Relaxed structures: CaAg2GeS4

A uniaxial stress strained CaAg2GeS4 along [001]. Positive strain is tensile. Indices refer to the conventional cell of the ordered crystal (I-42m). The atoms and the rest of the lattice relaxed, so that the only stress is the imposed one.

CaAg2GeS4 (I-42m), unstable to distortion according to a learned potential, relaxed in PBEsol (VASP):
{"group": "I-42m", "cell": {"a": 6.851, "c": 7.086}, "sites": [["Ag", "4d", 0, 0.5, 0.25], ["Ca", "2a", 0, 0, 0], ["Ge", "2b", 0, 0, 0.5], ["S", "8i", 0.1875, 0.1875, 0.3195]]}

CaAg2GeS4 (I-42m), unstable to distortion according to a learned potential, relaxed in r2SCAN (VASP):
{"group": "I-42m", "cell": {"a": 6.963, "c": 7.139}, "sites": [["Ag", "4d", 0, 0.5, 0.25], ["Ca", "2a", 0, 0, 0], ["Ge", "2b", 0, 0, 0.5], ["S", "8i", 0.1837, 0.1837, 0.3204]]}

CaAg2GeS4 (I-42m), -0.5% uniaxial strain along [001], relaxed in HSE06 (VASP):
{"group": "I-42m", "cell": {"a": 7.002, "c": 7.137}, "sites": [["Ag", "4d", 0, 0.5, 0.25], ["Ca", "2a", 0, 0, 0], ["Ge", "2b", 0, 0, 0.5], ["S", "8i", 0.1814, 0.1814, 0.3193]]}

CaAg2GeS4 (I-42m), -0.5% uniaxial strain along [001], relaxed in PBEsol (VASP):
{"group": "I-42m", "cell": {"a": 6.859, "c": 7.05}, "sites": [["Ag", "4d", 0, 0.5, 0.25], ["Ca", "2a", 0, 0, 0], ["Ge", "2b", 0, 0, 0.5], ["S", "8i", 0.1874, 0.1874, 0.3189]]}

CaAg2GeS4 (I-42m), -0.5% uniaxial strain along [001], relaxed in r2SCAN (VASP):
{"group": "I-42m", "cell": {"a": 6.971, "c": 7.103}, "sites": [["Ag", "4d", 0, 0.5, 0.25], ["Ca", "2a", 0, 0, 0], ["Ge", "2b", 0, 0, 0.5], ["S", "8i", 0.1836, 0.1836, 0.3198]]}

CaAg2GeS4 (I-42m), -1% uniaxial strain along [001], relaxed in HSE06 (VASP):
{"group": "I-42m", "cell": {"a": 7.011, "c": 7.101}, "sites": [["Ag", "4d", 0, 0.5, 0.25], ["Ca", "2a", 0, 0, 0], ["Ge", "2b", 0, 0, 0.5], ["S", "8i", 0.1813, 0.1813, 0.3187]]}

CaAg2GeS4 (I-42m), -1% uniaxial strain along [001], relaxed in PBEsol (VASP):
{"group": "I-42m", "cell": {"a": 6.867, "c": 7.015}, "sites": [["Ag", "4d", 0, 0.5, 0.25], ["Ca", "2a", 0, 0, 0], ["Ge", "2b", 0, 0, 0.5], ["S", "8i", 0.1874, 0.1874, 0.3184]]}

CaAg2GeS4 (I-42m), -1% uniaxial strain along [001], relaxed in r2SCAN (VASP):
{"group": "I-42m", "cell": {"a": 6.98, "c": 7.067}, "sites": [["Ag", "4d", 0, 0.5, 0.25], ["Ca", "2a", 0, 0, 0], ["Ge", "2b", 0, 0, 0.5], ["S", "8i", 0.1836, 0.1836, 0.3193]]}

CaAg2GeS4 (I-42m), -1.5% uniaxial strain along [001], relaxed in HSE06 (VASP):
{"group": "I-42m", "cell": {"a": 7.02, "c": 7.065}, "sites": [["Ag", "4d", 0, 0.5, 0.25], ["Ca", "2a", 0, 0, 0], ["Ge", "2b", 0, 0, 0.5], ["S", "8i", 0.1812, 0.1812, 0.3182]]}

CaAg2GeS4 (I-42m), -1.5% uniaxial strain along [001], relaxed in PBEsol (VASP):
{"group": "I-42m", "cell": {"a": 6.875, "c": 6.979}, "sites": [["Ag", "4d", 0, 0.5, 0.25], ["Ca", "2a", 0, 0, 0], ["Ge", "2b", 0, 0, 0.5], ["S", "8i", 0.1874, 0.1874, 0.3179]]}

CaAg2GeS4 (I-42m), -1.5% uniaxial strain along [001], relaxed in r2SCAN (VASP):
{"group": "I-42m", "cell": {"a": 6.99, "c": 7.032}, "sites": [["Ag", "4d", 0, 0.5, 0.25], ["Ca", "2a", 0, 0, 0], ["Ge", "2b", 0, 0, 0.5], ["S", "8i", 0.1835, 0.1835, 0.3188]]}

CaAg2GeS4 (I-42m), -1.5% uniaxial strain along [001], other dimensions held, relaxed in HSE06 (VASP):
{"group": "I-42m", "cell": {"a": 6.993, "c": 7.065}, "sites": [["Ag", "4d", 0, 0.5, 0.25], ["Ca", "2a", 0, 0, 0], ["Ge", "2b", 0, 0, 0.5], ["S", "8i", 0.1819, 0.1819, 0.3188]]}

CaAg2GeS4 (I-42m), -1.5% uniaxial strain along [001], other dimensions held, relaxed in PBEsol (VASP):
{"group": "I-42m", "cell": {"a": 6.851, "c": 6.979}, "sites": [["Ag", "4d", 0, 0.5, 0.25], ["Ca", "2a", 0, 0, 0], ["Ge", "2b", 0, 0, 0.5], ["S", "8i", 0.188, 0.188, 0.3184]]}

CaAg2GeS4 (I-42m), -1.5% uniaxial strain along [001], other dimensions held, relaxed in r2SCAN (VASP):
{"group": "I-42m", "cell": {"a": 6.963, "c": 7.032}, "sites": [["Ag", "4d", 0, 0.5, 0.25], ["Ca", "2a", 0, 0, 0], ["Ge", "2b", 0, 0, 0.5], ["S", "8i", 0.1842, 0.1842, 0.3193]]}
